Relaxed structures: Zn2HgSeTe2

In Zn2HgSeTe2, one Zn atom in 8 (next to 3 Se and 1 Te) was replaced by Mn or Ga. All runs used one cell of 24 atoms, in which the atoms and the lattice relaxed.

Mn substituting for Zn (next to 3 Se and 1 Te) in Zn2HgSeTe2 (P3m1), 1 in 8, spin-polarized, relaxed in PBEsol (VASP):
{"group": "P3m1", "cell": {"a": 8.616, "c": 10.587}, "sites": [["Hg", "1c", "2/3", "1/3", 0.3144], ["Hg", "3d", 0.1671, 0.3341, 0.3155], ["Mn", "1a", 0, 0, 0.0159], ["Se", "1c", "2/3", "1/3", 0.0658], ["Se", "3d", 0.169, 0.338, 0.0664], ["Te", "1a", 0, 0, 0.7598], ["Te", "1b", "1/3", "2/3", 0.4292], ["Te", "3d", 0.3334, 0.1667, 0.4277], ["Te", "3d", 0.5002, 0.0005, 0.7562], ["Zn", "1b", "1/3", "2/3", 0.6764], ["Zn", "3d", 0.0004, 0.5002, 0.0054], ["Zn", "3d", 0.3319, 0.1659, 0.675]]}

Ga substituting for Zn (next to 3 Se and 1 Te) in Zn2HgSeTe2 (P3m1), 1 in 8, spin-polarized, relaxed in PBEsol (VASP):
{"group": "P3m1", "cell": {"a": 8.671, "c": 10.574}, "sites": [["Ga", "1a", 0, 0, 0.0154], ["Hg", "1c", "2/3", "1/3", 0.3126], ["Hg", "3d", 0.167, 0.334, 0.3187], ["Se", "1c", "2/3", "1/3", 0.0637], ["Se", "3d", 0.1727, 0.3454, 0.0685], ["Te", "1a", 0, 0, 0.7542], ["Te", "1b", "1/3", "2/3", 0.4296], ["Te", "3d", 0.3348, 0.1674, 0.4265], ["Te", "3d", 0.5001, 0.0003, 0.7557], ["Zn", "1b", "1/3", "2/3", 0.6765], ["Zn", "3d", 0.001, 0.5005, 0.0056], ["Zn", "3d", 0.3346, 0.1673, 0.6744]]}
